LiCrTiO4 (Imma)

The starting structure is Materials Project mp-756275.

VASP relaxed the atoms and the lattice in PBE+U, with PBE PAW potentials (Li_sv, O, Ti_pv, Cr_pv), a 520 eV cutoff, Gaussian smearing of 0.05 eV, U = 3.7 eV on Cr d and 5×5×5 k-points along the computed cell's own vectors. r2SCAN was run once at that geometry, with no U, from the same starting spins. Its potential for Cr has the 3p shell in the core. The spins are collinear and spin–orbit coupling is left out, so no moment has an orbital part. An atom's moment is the part within a sphere round it, so the atoms' moments needn't add up to the cell's. In a test, such moments on V to Ni lay typically 0.2 to 0.4 μB from measured ordered moments. In a test, a search of spin orders like the one below ended with antiparallel spins for three in four known antiferromagnets, and with parallel ones for seven in eight ferromagnets.

Computing times, on virtual CPUs of a shared server
Method | k-points | Work | Runs | Total CPU time
PBE+U (VASP) | 5×5×5 | 1 cell of 14 atoms, relaxed | 7 | 2.8 h
r2SCAN (VASP) | 5×5×5 | 1 cell of 14 atoms, fixed geometry | 1 | 33 min
A total includes any relaxation, mostly from another method's geometry, and further runs for band edges, spin states, other properties or references, whose cells and meshes can differ.

The PBE+U formation energy is against the pure elements, each relaxed by the same method but with no U on Cr. It includes the fitted corrections of Wang et al. (2021) that the Materials Project uses: −0.687 eV for each O and −1.999 eV for each Cr. In a test on known compounds, such values lay typically 0.05 eV per atom from measured enthalpies, and over 0.18 in one case of ten. It doesn't show whether the crystal is stable against other compounds.

Property | Method and value
Net spin moment of the 14-atom cell | PBE+U gives 0.00 μB, r2SCAN gives 0.00 μB
Formation energy | PBE+U gives −2.892 eV/atom
Volume | PBE+U gives 10.67 Å³ per atom

In PBE+U the state given has antiparallel spins that cancel, and a gap at the computed k-points. Its spins started with sizes of 4 μB on Cr. The crystal was first relaxed from a start with parallel spins, and two other patterns of signs were then tried at that geometry. The lower lay 6 meV per atom of Cr below the first state, so it was relaxed in its turn and is the one given. The first had parallel spins, with a net moment of 6.00 μB for this cell. So small a difference leaves the true order open. The relaxation kept the symmetry of the atoms and their starting spins. Any distortions of under 0.02 Å were then averaged out.

The crystal is orthorhombic (Imma). Its 14-atom cell in POSCAR format:
LiCrTiO4
1.0
-2.9794 2.9841 4.2023
2.9794 -2.9841 4.2023
2.9794 2.9841 -4.2023
Li O Ti Cr
2 8 2 2
Direct
0.8708 0.1208 0.75
0.1292 0.8792 0.25
0.2857 0.2581 0.0276
0.7305 0.2581 0.4724
0.2695 0.7419 0.5276
0.7143 0.7419 0.9724
0.7332 0.2549 0.0218
0.7332 0.7114 0.4782
0.2668 0.7451 0.9782
0.2668 0.2886 0.5218
0.5 0.5 0.5
0.5 0 0
0.5 0.5 0
0 0.5 0.5

Spin moments in μB, in the same order of atoms:
PBE+U: 0.00 0.00 −0.01 0.01 0.01 −0.01 0.00 0.00 0.00 0.00 0.00 0.00 2.90 −2.90
r2SCAN: 0.00 0.00 0.00 0.00 0.00 0.00 0.00 0.00 0.00 0.00 0.00 0.00 2.82 −2.82